Computed properties of BaRh2GeP (I4mm)

The starting structure is a calculated one from the Open Quantum Materials Database.

Structure relaxed by PBEsol in our DFT code. Relaxed separately: the hybrid HSE06 (our DFT code).

Computing times, on virtual CPUs of a shared AMD EPYC server
Method | k-points | One run
PBEsol (our DFT code) | 10×10×10 | 51 s on 1 CPU
r2SCAN+rVV10 (VASP) | 10×10×10 | not given
HSE06 (our DFT code) | 8×8×8 | 67 s on 6 CPUs
PBEsol+DMFT (w2dynamics) | 10×10×10 | not given
One run is the wall time to compute the 5-atom cell from scratch, at fixed geometry with those k-points, plus any analysis of its bands, orbitals and charges, which differs between methods. DMFT's k-points and times are for primitive cells, which can have fewer atoms, and one run covers its bands and all the iterations of its loop.

The formation energy's elemental references include orthorhombic P. The plasma energy is the unscreened one, from the bands' slopes on the Fermi surface, which was sampled on a fine grid of its own, and not on the k-mesh. It is not the plasmon's energy, which is shifted by transitions between bands. Among metals that have been measured, Drude fits to optical data mostly come within 10% of such values for simple and noble metals. They are up to about 40% lower for transition metals and their compounds, and lower still for strongly correlated ones. The mean over directions is a root mean square. The resistivity is only the part that phonons cause in a perfect, ordered crystal, by the Boltzmann equation with harmonic phonons and no thermal expansion. In tests, half of 74 compounds measured 1.1 to 2 times r2SCAN's value, or 1.2 to 2.1 times PBEsol's, in part from their defects. A quarter measured more, carbides often several times as much, and a few about a third less than was computed. The mean over directions is the inverse of the mean conductivity, and is near a polycrystal's value. HSE06 tends to make a metal's bands too wide and its moments too large, so a GGA is often nearer to measurement.

Method | Formation energy (eV/atom) | Volume per atom (Å³) | Resistivity from phonons at 300 K (mean over directions), in μΩ cm | Drude plasma energy (mean over directions), in eV
PBEsol | −0.926 | 20.12 | 34.3 | 3.63
HSE06 | −1.056 | 20.59 | n/a | n/a

It has no band gap in PBEsol. It has none in HSE06 either. Dynamical mean-field theory (PBEsol+DMFT in w2dynamics; U = 4.5 eV and J = 0.67 eV on Rh d; a static U of 2 eV on P p) describes the paramagnet at 600 K. Such results depend on U and J, and some true Mott insulators stay metals. The paramagnet is a Fermi liquid. It has a mass enhancement of 1.0 and no large unscreened d moment.

At 0 K, PBEsol finds no imaginary vibration in a supercell of 320 atoms, though the machine-learned potential PET-OMAD-S finds it unstable, with imaginary vibration in a supercell of 40 atoms (down to 32i cm⁻¹).

The crystal is tetragonal (I4mm). Its primitive cell in extended XYZ format, in Å:
5
Lattice="-3.9868 0 0 0 3.9868 0 1.9934 -1.9934 -6.3287" pbc="T T T"
P 0 0 -4.486
Ge -1.993 1.993 -1.905
Rh -1.993 0 -3.332
Rh 0 1.993 -3.332
Ba -1.993 1.993 -6.322